Relaxed structures: Ga2NP

One point defect at a time was put into Ga2NP: N vacancy; Ga vacancy (next to 1 N). The perfect cell has 36 atoms. Its lattice was held, and the atoms relaxed.

A neutral N vacancy in Ga2NP (P3m1), 36-atom cell, relaxed in PBE (VASP):
{"group": "R3m", "cell": {"a": 10.662, "c": 17.705}, "sites": [["Ga", "3a", 0, 0, 0.2099], ["Ga", "3a", 0, 0, 0.5482], ["Ga", "3a", 0, 0, 0.8368], ["Ga", "9b", 0.0867, 0.5433, 0.4034], ["Ga", "9b", 0.1095, 0.219, 0.0636], ["Ga", "9b", 0.1096, 0.2191, 0.4024], ["Ga", "18c", 0.0019, 0.335, 0.8782], ["N", "3a", 0, 0, 0.0984], ["N", "3a", 0, 0, 0.4358], ["N", "18c", 0.0013, 0.3417, 0.7658], ["P", "9b", 0.1025, 0.2051, 0.9244], ["P", "9b", 0.109, 0.5545, 0.2687], ["P", "9b", 0.11, 0.22, 0.2683]]}

A neutral Ga vacancy (next to 1 N) in Ga2NP (P3m1), 36-atom cell, relaxed in PBE (VASP):
{"group": "R3m", "cell": {"a": 10.662, "c": 17.705}, "sites": [["Ga", "3a", 0, 0, 0.2079], ["Ga", "3a", 0, 0, 0.8793], ["Ga", "9b", 0.1057, 0.2114, 0.4008], ["Ga", "9b", 0.1089, 0.5545, 0.7343], ["Ga", "9b", 0.1094, 0.2188, 0.7321], ["Ga", "18c", 0.0024, 0.3248, 0.5429], ["N", "3a", 0, 0, 0.0973], ["N", "3a", 0, 0, 0.4239], ["N", "3a", 0, 0, 0.7687], ["N", "18c", 0.0006, 0.3318, 0.4313], ["P", "9b", 0.0845, 0.1689, 0.5969], ["P", "9b", 0.1084, 0.5542, 0.9319], ["P", "9b", 0.1086, 0.5543, 0.5991]]}
